Relaxed structures: NiPS

Films of NiPS with (010) faces were cut to different thicknesses. Each has the bulk's composition, and bare surfaces. Indices refer to the conventional cell of the ordered crystal (P21/c). The in-plane lattice was held at the bulk's, and all atoms relaxed.

The (010) surface of NiPS (P21/c), 5.5 Å film, relaxed in r2SCAN:
12
Lattice="5.6951 -0.0128 0 -1.3433 5.5376 0 0 0 17.0355" pbc="T T F"
S 3.837 3.666 6.441
P 1.973 0.681 6.564
Ni 3.888 1.416 7.248
Ni 0.356 4.164 7.298
S 0.475 1.898 7.517
P 2.527 4.75 7.672
P -0.321 4.756 9.364
S 3.322 1.892 9.519
Ni 3.203 4.158 9.738
Ni 1.041 1.422 9.787
P 4.821 0.674 10.472
S 0.989 3.673 10.594

The (010) surface of NiPS (P21/c), 5.5 Å film, relaxed in PBEsol:
12
Lattice="5.6238 0 0 -1.3142 5.4882 0 0 0 17.0355" pbc="T T F"
S 3.828 3.628 6.448
P 1.955 0.672 6.581
Ni 3.854 1.435 7.269
Ni 0.342 4.117 7.298
S 0.454 1.896 7.571
P 2.496 4.717 7.684
P -0.316 4.717 9.352
S 3.266 1.896 9.464
Ni 3.154 4.117 9.737
Ni 1.043 1.435 9.766
P 4.767 0.672 10.454
S 1.016 3.628 10.587

The (010) surface of NiPS (P21/c), 8.2 Å film, relaxed in r2SCAN:
18
Lattice="5.6951 -0.0128 0 -1.3433 5.5376 0 0 0 19.7614" pbc="T T F"
P 2.161 0.532 6.483
S 4.033 3.525 6.467
Ni 4.07 1.316 7.239
Ni 0.486 4.037 7.292
S 0.63 1.744 7.601
P 2.635 4.655 7.638
P -0.314 4.698 9.25
S 3.356 1.907 9.264
Ni 1.118 1.343 9.9
Ni 3.234 4.182 9.861
P 4.666 0.826 10.511
S 0.996 3.618 10.497
P 1.717 0.87 12.123
S 3.722 3.781 12.16
Ni 3.866 1.487 12.469
Ni 0.282 4.209 12.523
S 0.319 2 13.294
P 2.191 4.993 13.278

The (010) surface of NiPS (P21/c), 8.2 Å film, relaxed in PBEsol:
18
Lattice="5.6238 0 0 -1.3142 5.4882 0 0 0 19.7614" pbc="T T F"
P 2.147 0.52 6.514
S 4.023 3.476 6.497
Ni 4.04 1.319 7.273
Ni 0.484 3.984 7.311
S 0.622 1.735 7.642
P 2.614 4.616 7.675
P -0.312 4.668 9.241
S 3.299 1.91 9.257
Ni 1.117 1.348 9.895
Ni 3.192 4.141 9.866
P 4.622 0.82 10.521
S 1.011 3.579 10.504
P 1.695 0.872 12.087
S 3.687 3.754 12.119
Ni 3.825 1.504 12.45
Ni 0.269 4.169 12.488
P 2.163 4.968 13.247
S 0.287 2.012 13.264
